Relaxed structures: BSe

In BSe, every Se atom was replaced by S or Te. Each began in the structure of BSe, and the atoms and the lattice relaxed within its symmetry.

BSe (P-3m1), relaxed in PBEsol+D3(BJ) (GPAW):
{"group": "P-3m1", "cell": {"a": 3.222, "c": 6.849}, "sites": [["B", "2c", 0, 0, 0.1222], ["Se", "2d", "1/3", "2/3", 0.7433]]}

BS (P-3m1), relaxed in rVV10 (Quantum ESPRESSO):
{"group": "P-3m1", "cell": {"a": 3.081, "c": 6.837}, "sites": [["B", "2c", 0, 0, 0.1247], ["S", "2d", "1/3", "2/3", 0.2483]]}

BS (P-3m1), relaxed in LDA (CP2K):
{"group": "P-3m1", "cell": {"a": 3.017, "c": 6.709}, "sites": [["B", "2c", 0, 0, 0.1257], ["S", "2d", "1/3", "2/3", 0.2499]]}

BTe (P-3m1), relaxed in HSE06+D3 (VASP):
{"group": "P-3m1", "cell": {"a": 3.548, "c": 7.793}, "sites": [["B", "2c", 0, 0, 0.1077], ["Te", "2d", "1/3", "2/3", 0.2378]]}

BTe (P-3m1), relaxed in rVV10 (Quantum ESPRESSO):
{"group": "P-3m1", "cell": {"a": 3.636, "c": 7.558}, "sites": [["B", "2c", 0, 0, 0.1109], ["Te", "2d", "1/3", "2/3", 0.2495]]}

BTe (P-3m1), relaxed in LDA (CP2K):
{"group": "P-3m1", "cell": {"a": 3.55, "c": 7.543}, "sites": [["B", "2c", 0, 0, 0.1103], ["Te", "2d", "1/3", "2/3", 0.7546]]}

BS (P-3m1), held on the lattice of BSe, relaxed in HSE06+D3 (VASP):
{"group": "P-3m1", "cell": {"a": 3.235, "c": 7.324}, "sites": [["B", "2c", 0, 0, 0.1158], ["S", "2d", "1/3", "2/3", 0.7768]]}

BS (P-3m1), held on the lattice of BSe, relaxed in rVV10 (Quantum ESPRESSO):
{"group": "P-3m1", "cell": {"a": 3.3, "c": 7.126}, "sites": [["B", "2c", 0, 0, 0.1192], ["S", "2d", "1/3", "2/3", 0.2332]]}

BS (P-3m1), held on the lattice of BSe, relaxed in r2SCAN+D3(BJ) (our DFT code):
{"group": "P-3m1", "cell": {"a": 3.252, "c": 7.159}, "sites": [["B", "2c", 0, 0, 0.1181], ["S", "2d", "1/3", "2/3", 0.2294]]}

BS (P-3m1), held on the lattice of BSe, relaxed in PBEsol+D3(BJ) (GPAW):
{"group": "P-3m1", "cell": {"a": 3.221, "c": 6.847}, "sites": [["B", "2c", 0, 0, 0.1235], ["S", "2d", "1/3", "2/3", 0.2397]]}

BS (P-3m1), held on the lattice of BSe, relaxed in LDA (CP2K):
{"group": "P-3m1", "cell": {"a": 3.226, "c": 7.121}, "sites": [["B", "2c", 0, 0, 0.1181], ["S", "2d", "1/3", "2/3", 0.2297]]}
